Relaxed structures: VMo6

One point defect at a time was put into VMo6: V vacancy; Mo vacancy (next to 5 Mo and 3 V); V-on-Mo antisite (next to 8 Mo). The perfect cell has 28 atoms. Its lattice was held, and the atoms relaxed.

VMo6 (R-3m), relaxed in PBEsol:
{"group": "R-3m", "cell": {"a": 4.391, "c": 18.833}, "sites": [["Mo", "6c", 0, 0, 0.1424], ["Mo", "6c", 0, 0, 0.2863], ["Mo", "6c", 0, 0, 0.4274], ["V", "3a", 0, 0, 0]]}

VMo6 (R-3m), relaxed in r2SCAN+D3(BJ):
{"group": "R-3m", "cell": {"a": 4.401, "c": 18.868}, "sites": [["Mo", "6c", 0, 0, 0.1423], ["Mo", "6c", 0, 0, 0.2863], ["Mo", "6c", 0, 0, 0.4273], ["V", "3a", 0, 0, 0]]}

A neutral V vacancy in VMo6 (R-3m), 28-atom cell, relaxed in r2SCAN:
{"group": "R-3m", "cell": {"a": 8.842, "c": 18.954}, "sites": [["Mo", "6c", 0, 0, 0.1432], ["Mo", "6c", 0, 0, 0.2857], ["Mo", "6c", 0, 0, 0.427], ["Mo", "18h", 0.0002, 0.5001, 0.857], ["Mo", "18h", 0.0005, 0.5003, 0.7134], ["Mo", "18h", 0.0016, 0.5008, 0.5734], ["V", "9e", 0, 0.5, 0]]}

A neutral V vacancy in VMo6 (R-3m), 28-atom cell, relaxed in PBEsol:
{"group": "R-3m", "cell": {"a": 8.782, "c": 18.833}, "sites": [["Mo", "6c", 0, 0, 0.1428], ["Mo", "6c", 0, 0, 0.2856], ["Mo", "6c", 0, 0, 0.4271], ["Mo", "18h", 0.0002, 0.5001, 0.857], ["Mo", "18h", 0.0006, 0.5003, 0.7134], ["Mo", "18h", 0.0015, 0.5008, 0.5733], ["V", "9e", 0, 0.5, 0]]}

A neutral V vacancy in VMo6 (R-3m), 28-atom cell, relaxed in r2SCAN+D3(BJ):
{"group": "R-3m", "cell": {"a": 8.802, "c": 18.868}, "sites": [["Mo", "6c", 0, 0, 0.143], ["Mo", "6c", 0, 0, 0.2857], ["Mo", "6c", 0, 0, 0.4271], ["Mo", "18h", 0.0001, 0.5001, 0.857], ["Mo", "18h", 0.0008, 0.5004, 0.7134], ["Mo", "18h", 0.0017, 0.5009, 0.5734], ["V", "9e", 0, 0.5, 0]]}

A neutral Mo vacancy (next to 5 Mo and 3 V) in VMo6 (R-3m), 28-atom cell, relaxed in r2SCAN:
{"group": "R3m", "cell": {"a": 8.842, "c": 18.954}, "sites": [["Mo", "3a", 0, 0, 0.142], ["Mo", "3a", 0, 0, 0.2857], ["Mo", "3a", 0, 0, 0.4274], ["Mo", "3a", 0, 0, 0.5738], ["Mo", "3a", 0, 0, 0.8576], ["Mo", "9b", 0.0015, 0.5008, 0.2871], ["Mo", "9b", 0.0037, 0.5018, 0.4264], ["Mo", "9b", 0.1669, 0.3338, 0.0473], ["Mo", "9b", 0.1672, 0.3344, 0.9057], ["Mo", "9b", 0.1674, 0.3348, 0.1913], ["Mo", "9b", 0.1682, 0.3365, 0.4753], ["V", "3a", 0, 0, 0.9995], ["V", "9b", 0.1676, 0.3351, 0.3337]]}

A neutral Mo vacancy (next to 5 Mo and 3 V) in VMo6 (R-3m), 28-atom cell, relaxed in PBEsol:
{"group": "R3m", "cell": {"a": 8.782, "c": 18.833}, "sites": [["Mo", "3a", 0, 0, 0.1421], ["Mo", "3a", 0, 0, 0.2859], ["Mo", "3a", 0, 0, 0.428], ["Mo", "3a", 0, 0, 0.5742], ["Mo", "3a", 0, 0, 0.8571], ["Mo", "9b", 0.0011, 0.5006, 0.287], ["Mo", "9b", 0.0037, 0.5019, 0.4264], ["Mo", "9b", 0.1668, 0.3336, 0.0473], ["Mo", "9b", 0.167, 0.3339, 0.9055], ["Mo", "9b", 0.1674, 0.3348, 0.1914], ["Mo", "9b", 0.1681, 0.3361, 0.4753], ["V", "3a", 0, 0, 0.9993], ["V", "9b", 0.1671, 0.3343, 0.3336]]}

A neutral Mo vacancy (next to 5 Mo and 3 V) in VMo6 (R-3m), 28-atom cell, relaxed in r2SCAN+D3(BJ):
{"group": "R3m", "cell": {"a": 8.802, "c": 18.868}, "sites": [["Mo", "3a", 0, 0, 0.1419], ["Mo", "3a", 0, 0, 0.2857], ["Mo", "3a", 0, 0, 0.4274], ["Mo", "3a", 0, 0, 0.5741], ["Mo", "3a", 0, 0, 0.8575], ["Mo", "9b", 0.0017, 0.5008, 0.2871], ["Mo", "9b", 0.0043, 0.5021, 0.4263], ["Mo", "9b", 0.1668, 0.3337, 0.0473], ["Mo", "9b", 0.1672, 0.3343, 0.9057], ["Mo", "9b", 0.1674, 0.3347, 0.1913], ["Mo", "9b", 0.1682, 0.3365, 0.4752], ["V", "3a", 0, 0, 0.9996], ["V", "9b", 0.1677, 0.3353, 0.3337]]}

A neutral V-on-Mo antisite (next to 8 Mo) in VMo6 (R-3m), 28-atom cell, relaxed in r2SCAN:
{"group": "R3m", "cell": {"a": 8.842, "c": 18.954}, "sites": [["Mo", "3a", 0, 0, 0.2132], ["Mo", "3a", 0, 0, 0.3573], ["Mo", "3a", 0, 0, 0.6425], ["Mo", "3a", 0, 0, 0.7864], ["Mo", "3a", 0, 0, 0.9278], ["Mo", "9b", 0, 0.5, 0.2138], ["Mo", "9b", 0, 0.5, 0.0728], ["Mo", "9b", 0.0002, 0.5001, 0.9272], ["Mo", "9b", 0.0014, 0.5007, 0.786], ["Mo", "9b", 0.0015, 0.5007, 0.6429], ["Mo", "9b", 0.1674, 0.3348, 0.6911], ["V", "3a", 0, 0, 0.0728], ["V", "3a", 0, 0, 0.5], ["V", "9b", 0.1675, 0.335, 0.8328]]}

A neutral V-on-Mo antisite (next to 8 Mo) in VMo6 (R-3m), 28-atom cell, relaxed in PBEsol:
{"group": "R3m", "cell": {"a": 8.782, "c": 18.833}, "sites": [["Mo", "3a", 0, 0, 0.2131], ["Mo", "3a", 0, 0, 0.3573], ["Mo", "3a", 0, 0, 0.6425], ["Mo", "3a", 0, 0, 0.7864], ["Mo", "3a", 0, 0, 0.928], ["Mo", "9b", 0, 0.5, 0.0727], ["Mo", "9b", 0.0003, 0.5001, 0.9273], ["Mo", "9b", 0.0014, 0.5007, 0.6428], ["Mo", "9b", 0.0015, 0.5008, 0.786], ["Mo", "9b", 0.1667, 0.3333, 0.5472], ["Mo", "9b", 0.1675, 0.3349, 0.6912], ["V", "3a", 0, 0, 0.0727], ["V", "3a", 0, 0, 0.5], ["V", "9b", 0.1675, 0.3349, 0.8329]]}

A neutral V-on-Mo antisite (next to 8 Mo) in VMo6 (R-3m), 28-atom cell, relaxed in r2SCAN+D3(BJ):
{"group": "R3m", "cell": {"a": 8.802, "c": 18.868}, "sites": [["Mo", "3a", 0, 0, 0.2131], ["Mo", "3a", 0, 0, 0.3573], ["Mo", "3a", 0, 0, 0.6425], ["Mo", "3a", 0, 0, 0.7864], ["Mo", "3a", 0, 0, 0.9279], ["Mo", "9b", 0, 0.5, 0.2138], ["Mo", "9b", 0, 0.5, 0.0727], ["Mo", "9b", 0.0002, 0.5001, 0.9272], ["Mo", "9b", 0.0015, 0.5007, 0.6428], ["Mo", "9b", 0.0015, 0.5008, 0.786], ["Mo", "9b", 0.1675, 0.3349, 0.6912], ["V", "3a", 0, 0, 0.0728], ["V", "3a", 0, 0, 0.5], ["V", "9b", 0.1675, 0.335, 0.8329]]}
